CoPtNi2SiGe (Imm2)

CoPtNi2SiGe was derived from PdPtNi2Ge2 (P4mm) by replacing Pd by Co, then replacing 50% of the Ge by Si in an ordered pattern.

How was it computed?
VASP relaxed the cell in r2SCAN, with PBE PAW potentials (Si, Co, Ni, Ge_d, Pt), a 500 eV cutoff, Gaussian smearing of 0.1 eV. That geometry also served for the hybrid HSE06 (VASP). A copy was also relaxed with PBEsol (VASP).

Computing times, on virtual CPUs of a shared Intel Xeon server
Method | k-points | One run
r2SCAN (VASP) | 7×7×7 | not given
r2SCAN (GPAW) | 7×7×7 | 10 min on 8 CPUs
PBEsol (VASP) | 7×7×7 | not given
HSE06 (VASP) | 6×6×6 | not given
One run is the wall time to compute the 12-atom cell from scratch, at fixed geometry with those k-points, plus any analysis of its bands, orbitals and charges, which differs between methods. HSE06 (VASP) takes its exact exchange from every second k-point along each axis.

The properties listed below are for a state with no moment on Co or Ni. HSE06 tends to make a metal's bands too wide and its moments too large, so a GGA is often nearer to measurement. The density of states is a broadened average over interpolated bands, and can be 20% or more from the value at the Fermi level itself.

Where are the atoms?
{"space_group": "Imm2 (No. 44)", "abc_angstrom": [4.947, 4.961, 12.074], "angles": [90, 90, 90], "sites": [["Ni", "8e", 0.2503, 0.2541, 0.0022], ["Si", "2a", 0, 0, 0.3715], ["Ge", "2a", 0, 0, 0.8699], ["Si", "2b", 0, 0.5, 0.1243], ["Ge", "2b", 0.5, 0, 0.1268], ["Co", "2a", 0, 0, 0.1825], ["Co", "2a", 0, 0, 0.6758], ["Pt", "2b", 0, 0.5, 0.3157], ["Pt", "2b", 0.5, 0, 0.3232]]}

What is known of its stability?
At 0 K, the machine-learned potential PET-OMat-S finds no imaginary vibration in a supercell of 48 atoms. Its r2SCAN energy of mixing from CoPtNi2Ge2 and CoPtNi2Si2 in the P4mm structure is +7 meV/atom.

What does the calculation predict?
Property | Method and value
Formation energy (eV/atom) | r2SCAN gives −0.332, PBEsol gives −0.432
Volume per atom (Å³) | r2SCAN gives 12.35, PBEsol gives 12.23
Density of states within 0.4 eV of E_F (states/eV per atom) | r2SCAN gives 0.73, HSE06 gives 0.42, PBEsol gives 0.74

It has no band gap in r2SCAN, and the states at the Fermi level are mainly Co d and Ni d. It has none in HSE06 either.